Tetragonal Ba3Sr5 from first principles

This crystal was built from Sr (Fm-3m) by replacing 37.5% of the Sr by Ba in an ordered pattern.

Structure relaxed by r2SCAN in the program VASP. Relaxed separately: PBEsol (VASP) and the machine-learned potential PET-OMAD-S.

Computing times, on virtual CPUs of a shared server
Method | k-points | One run
r2SCAN (VASP) | 6×6×6 | not given
r2SCAN (GPAW) | 6×6×6 | 5.4 min on 8 CPUs
PBEsol (VASP) | 6×6×6 | not given
PET-OMAD-S | n/a | under 1 s on 1 CPU
One run is the wall time to compute the 8-atom cell from scratch, at fixed geometry with those k-points, plus any analysis of its bands, orbitals and charges, which differs between methods.

A review of the runs doubts the formation energy and volume per atom from AM05 (SIESTA), as this method may have relaxed the cell to another structure than the given one.

data_Ba3Sr5
_symmetry_space_group_name_H-M 'I4/mmm'
_symmetry_Int_Tables_number 139
_cell_length_a 8.782
_cell_length_b 8.782
_cell_length_c 12.559
_cell_angle_alpha 90
_cell_angle_beta 90
_cell_angle_gamma 90
loop_
_atom_site_label
_atom_site_fract_x
_atom_site_fract_y
_atom_site_fract_z
Ba1 0 0 0
Ba2 0 0.5 0
Sr1 0.25 0.25 0.25
Sr2 0 0 0.5

Formation energy (eV/atom): r2SCAN gives 0.014, PBEsol gives 0.011, PET-OMAD-S gives 0.005
Volume per atom (Å³): r2SCAN gives 60.53, PBEsol gives 55.05, PET-OMAD-S gives 54.81
Bulk modulus (GPa): PBEsol gives 11, PET-OMAD-S gives 10
Shear modulus (GPa): PBEsol gives 5, PET-OMAD-S gives 6
Debye temperature from elasticity (K): PBEsol gives 106, PET-OMAD-S gives 115

It has no band gap in r2SCAN. Local-orbital AM05 in the program SIESTA disagrees on the volume per atom, giving 49.68 Å³.

At 0 K, PBEsol finds no imaginary vibration at the zone centre.